Computed properties of Y2Mn2Se7 (Fd-3m)

This crystal was derived from Y2Mn2O7 (Fd-3m) by replacing O by Se.

How was it computed?
VASP relaxed the cell in PBEsol, with PBE PAW potentials (Mn_pv, Se, Y_sv), a 520 eV cutoff, Gaussian smearing of 0.1 eV. That geometry also served for r2SCAN (VASP).

Computing times, on virtual CPUs of a shared server
Method | k-points | One run
PBEsol (VASP) | 5×5×5 | 4.4 min on 16 CPUs
r2SCAN (VASP) | 5×5×5 | 8.4 min on 16 CPUs
One run is the wall time to compute the 22-atom cell from scratch, at fixed geometry with those k-points, plus any analysis of its bands, orbitals and charges, which differs between methods.

The density of states is a broadened average over interpolated bands, and can be 20% or more from the value at the Fermi level itself. The formation energy's elemental references include antiferromagnetic fcc Mn. Bulk Y2Mn2Se7 was computed with parallel spins. At its relaxed geometry under PBEsol, one antiparallel start ends about 15 meV per magnetic atom lower, so the moment, gap and stability given are not the ground state's.

What does the calculation predict?
Formation energy (eV/atom): PBEsol gives −0.994
Spin moment per atom (μB): PBEsol gives 0.56, r2SCAN gives 0.57
Volume per atom (Å³): PBEsol gives 22.62
Density of states within 0.4 eV of E_F (states/eV per atom): PBEsol gives 0.33, r2SCAN gives 0.27

It has no band gap in PBEsol, and the states at the Fermi level are mainly Se p and Mn d.

Where are the atoms?
The crystal is cubic (Fd-3m). Its primitive cell in extended XYZ format, in Å:
22
Lattice="6.2894 4.4473 4.4473 6.2894 4.4473 -4.4473 0 8.8946 0" pbc="T T T"
Se 6.289 8.895 0
Se 9.434 13.342 0
Se 9.951 8.895 0
Se 0.517 4.447 0
Se 6.289 6.306 -2.589
Se 6.289 11.484 -2.589
Se 6.289 6.306 2.589
Se 6.289 11.484 2.589
Se 2.628 8.895 0
Se 3.145 2.589 1.858
Se 3.145 6.306 -1.858
Se 5.773 4.447 0
Se 3.145 6.306 1.858
Se 3.145 2.589 -1.858
Mn 1.572 2.224 0
Mn 4.717 4.447 2.224
Mn 1.572 6.671 0
Mn 4.717 4.447 -2.224
Y 7.862 11.118 0
Y 4.717 8.895 -2.224
Y 7.862 6.671 0
Y 4.717 8.895 2.224